Relaxed structures: GeSiO4

In GeSiO4, one O atom in 16 (next to 1 Ge and 2 Si) was replaced by F or Cl. All runs used one cell of 24 atoms, in which the atoms and the lattice relaxed.

F substituting for O (next to 1 Ge and 2 Si) in GeSiO4 (Cmmm), 1 in 16, relaxed in PBE (GPAW):
{"group": "Imm2", "cell": {"a": 6.137, "b": 11.422, "c": 6.381}, "sites": [["F", "2a", 0, 0, 0.8109], ["Ge", "2a", 0, 0, 0.4635], ["Ge", "2b", 0, 0.5, 0.4997], ["Ge", "4d", 0, 0.2498, 0.5082], ["O", "2a", 0, 0, 0.1696], ["O", "2b", 0, 0.5, 0.1847], ["O", "2b", 0, 0.5, 0.8178], ["O", "4d", 0, 0.2522, 0.8195], ["O", "4d", 0, 0.254, 0.1876], ["O", "8e", 0.2021, 0.1235, 0.4997], ["O", "8e", 0.2083, 0.3745, 0.4996], ["Si", "4d", 0, 0.136, 0.0113], ["Si", "4d", 0, 0.3781, 0.0018]]}

Cl substituting for O (next to 1 Ge and 2 Si) in GeSiO4 (Cmmm), 1 in 16, spin-polarized, relaxed in PBE (GPAW):
{"group": "Imm2", "cell": {"a": 6.102, "b": 11.244, "c": 7.238}, "sites": [["Cl", "2a", 0, 0, 0.8036], ["Ge", "2a", 0, 0, 0.4186], ["Ge", "2b", 0, 0.5, 0.4423], ["Ge", "4d", 0, 0.2465, 0.5704], ["O", "2a", 0, 0, 0.1656], ["O", "2b", 0, 0.5, 0.1709], ["O", "2b", 0, 0.5, 0.8468], ["O", "4d", 0, 0.2526, 0.826], ["O", "4d", 0, 0.2648, 0.1563], ["O", "8e", 0.1944, 0.1233, 0.49], ["O", "8e", 0.2043, 0.3659, 0.5131], ["Si", "4d", 0, 0.1445, 0.0184], ["Si", "4d", 0, 0.3816, 0.9987]]}
